Hexagonal LiPbSn from first principles

This crystal was derived from LiPbGe (P63mc; itself made from LiGaGe by substitution) by replacing Ge by Sn.

How was it computed?
We optimised the atoms and lattice with plane-wave PBEsol, keeping the symmetry. For comparison we relaxed it with the machine-learned potential MACE-MPA-0 and r2SCAN.

Computing times, on virtual CPUs of a shared Intel Xeon (Granite Rapids) server
Method | k-points | One run
PBEsol | 9×9×6 | 49 s on 1 CPU
r2SCAN | 9×9×6 | 30 s on 1 CPU
MACE-MPA-0 | n/a | under 1 s on 1 CPU
One run is the wall time to compute the 6-atom cell from scratch, at fixed geometry with those k-points, plus any analysis of its bands, orbitals and charges, which differs between methods.

A machine-learned potential finds that this structure, once disturbed, distorts and gains at least 31 meV per atom. The density of states is a broadened average over interpolated bands, and can be 20% or more from the value at the Fermi level itself. PBEsol: This metal's phonons change too much with the k-mesh or smearing to give.

Where are the atoms?
The crystal is hexagonal (P63/mmc). Its primitive cell in POSCAR format:
LiPbSn
1.0
5.279 0 0
-2.6395 4.5718 0
0 0 6.3631
Li Sn Pb
2 2 2
Direct
0 0 0.75
0 0 0.25
0.3333 0.6667 0.5
0.6667 0.3333 0
0.6667 0.3333 0.5
0.3333 0.6667 0

What is known of its stability?
At 0 K, PBEsol finds a vibration that is very soft or unstable.

What does the calculation predict?
Formation energy (eV/atom): PBEsol gives −0.130, MACE-MPA-0 gives −0.101, r2SCAN gives −0.104
Volume per atom (Å³): PBEsol gives 25.60, MACE-MPA-0 gives 26.95, r2SCAN gives 26.23
Density of states at E_F (states/eV per atom): PBEsol gives 0.46, r2SCAN gives 0.42

It has no band gap in PBEsol, and the states at the Fermi level are mainly Sn p and Pb p. With 11×11×8 k-points in place of 9×9×6, PBEsol gives a density of states at E_F of 0.42 states/eV per atom.